Relaxed structures: Cu

The outermost plane of Cu on both faces of a (001) film of Cu was replaced by Ni, Pt or Au. The film has 6 atoms in its cell. They relaxed, at the in-plane lattice that an earlier step gave it.

A (001) film of Cu, about 11 Å thick, relaxed in PBEsol (VASP):
6
Lattice="2.5296 0 0 0 2.5296 0 0 0 21.917" pbc="T T F"
Cu 1.265 1.265 6.548
Cu 0 0 8.279
Cu 1.265 1.265 10.066
Cu 0 0 11.851
Cu 1.265 1.265 13.638
Cu 0 0 15.369

A (001) film of Cu, about 11 Å thick, with Ni for the outermost Cu, spin-polarized, relaxed in PBEsol (VASP):
6
Lattice="2.5296 0 0 0 2.5296 0 0 0 21.8876" pbc="T T F"
Ni 1.265 1.265 6.594
Cu 0 0 8.273
Cu 1.265 1.265 10.056
Cu 0 0 11.831
Cu 1.265 1.265 13.615
Ni 0 0 15.294

A (001) film of Cu, about 11 Å thick, with Pt for the outermost Cu, relaxed in PBEsol (VASP):
6
Lattice="2.5296 0 0 0 2.5296 0 0 0 21.8876" pbc="T T F"
Pt 1.265 1.265 6.309
Cu 0 0 8.262
Cu 1.265 1.265 10.053
Cu 0 0 11.834
Cu 1.265 1.265 13.626
Pt 0 0 15.578

A (001) film of Cu, about 11 Å thick, with Au for the outermost Cu, relaxed in PBEsol (VASP):
6
Lattice="2.5296 0 0 0 2.5296 0 0 0 21.8876" pbc="T T F"
Au 1.265 1.265 6.212
Cu 0 0 8.272
Cu 1.265 1.265 10.049
Cu 0 0 11.839
Cu 1.265 1.265 13.615
Au 0 0 15.675
